Cubic ScRhCuAl from first principles

The starting structure is a calculated one from the Open Quantum Materials Database.

How was it computed?
r2SCAN: meta-GGA DFT (our DFT code), gave the structure
HSE06: hybrid DFT (our DFT code), relaxed for itself

Computing times, on virtual CPUs of a shared AMD EPYC server
Method | k-points | One run
r2SCAN (our DFT code) | 10×10×10 | 27 s on 1 CPU
OFR2 (VASP) | 10×10×10 | not given
LAK (VASP) | 10×10×10 | not given
HSE06 (our DFT code) | 8×8×8 | 43 s on 2 CPUs
One run is the wall time to compute the 4-atom cell from scratch, at fixed geometry with those k-points, plus any analysis of its bands, orbitals and charges, which differs between methods.

The plasma energy is the unscreened one, from the bands' slopes on the Fermi surface, which was sampled on a fine grid of its own, and not on the k-mesh. It is not the plasmon's energy, which is shifted by transitions between bands. Among metals that have been measured, Drude fits to optical data mostly come within 10% of such values for simple and noble metals. They are up to about 40% lower for transition metals and their compounds, and lower still for strongly correlated ones. The resistivity is only the part that phonons cause in a perfect, ordered crystal, by the Boltzmann equation with harmonic phonons and no thermal expansion. ABINIT's is scaled to our DFT code's PBEsol plasma energy. In tests, half of 74 compounds measured 1.1 to 2 times r2SCAN's value, or 1.2 to 2.1 times PBEsol's, in part from their defects. A quarter measured more, carbides often several times as much, and a few about a third less than was computed. HSE06 tends to make a metal's bands too wide and its moments too large, so a GGA is often nearer to measurement.

What does the calculation predict?
Property | r2SCAN | HSE06
Formation energy (eV/atom) | −0.726 | −0.795
Volume per atom (Å³) | 14.86 | 15.00
Resistivity from phonons at 300 K (mean over directions), in μΩ cm | 18.7 | n/a
Drude plasma energy (mean over directions), in eV | 5.53 | n/a

It has no band gap in r2SCAN, and the states at the Fermi level are mainly Sc d, Rh d and Al p. It has none in HSE06 either.

What is known of its stability?
At 0 K, r2SCAN finds no imaginary vibration in a supercell of 256 atoms.

Where are the atoms?
Cubic, F-43m (No. 216), with a = 6.195 Å
Al 4b (0, 0, 1/2)
Sc 4a (0, 0, 0)
Cu 4d (1/4, 1/4, 3/4)
Rh 4c (1/4, 1/4, 1/4)